Crystal record: AuAg2I3 (Cmcm)

AuAg2I3 was derived from AuCu2Cl3 (Cmc21; itself made from CuCl by substitution) by replacing Cu by Ag, then replacing Cl by I.

Method
VASP relaxed the cell in PBEsol, with PBE PAW potentials (Ag, I, Au), a 450 eV cutoff, Gaussian smearing of 0.02 eV. That geometry also served for the hybrid PBE0@PBE (GPAW). A copy was also relaxed with the machine-learned potential SevenNet-0.

Computing times, on virtual CPUs of a shared server
Method | k-points | One run
PBEsol (VASP) | 6×4×6 | not given
PBE0@PBE (GPAW) | 3×3×3 | 11 min on 6 CPUs
SevenNet-0 | n/a | 1 s on 1 CPU
One run is the wall time to compute the 12-atom cell from scratch, at fixed geometry with those k-points, plus any analysis of its bands, orbitals and charges, which differs between methods.

A machine-learned potential finds that this structure, once disturbed, distorts and gains at least 57 meV per atom. Spin-orbit coupling is left out of the properties listed below, though the crystal holds I. The formation energy's elemental references include the I2 molecule.

Structure
The crystal is orthorhombic (Cmcm). Its primitive cell in POSCAR format:
AuAg2I3
1.0
4.5616 0 0
0 0 6.3078
2.2808 -11.6094 0
I Ag Au
6 4 2
Direct
0.2225 0.4792 0.5549
0.7775 0.9792 0.4451
0.8837 0.4792 0.2325
0.4393 0.9792 0.1213
0.5607 0.4792 0.8787
0.1163 0.9792 0.7675
0.3319 0.2306 0.3362
0.6681 0.7306 0.6638
0.3319 0.7277 0.3362
0.6681 0.2277 0.6638
0.001 0.9792 0.998
0.999 0.4792 0.0021

Properties
Property | Method and value
Band gap (eV) | PBEsol gives 0.18, PBE0@PBE gives 1.94
Formation energy (eV/atom) | PBEsol gives −0.226, SevenNet-0 gives −0.243
Volume per atom (Å³) | PBEsol gives 27.84, SevenNet-0 gives 31.26

The PBEsol gap is so narrow that the bands may be crossed or inverted. Local-orbital vdW-DF-C09 in the program SIESTA disagrees on the formation energy, giving −0.422 eV/atom.

Stability
At 0 K, SevenNet-0 finds it unstable, with imaginary vibration at the zone centre (down to 35i cm⁻¹).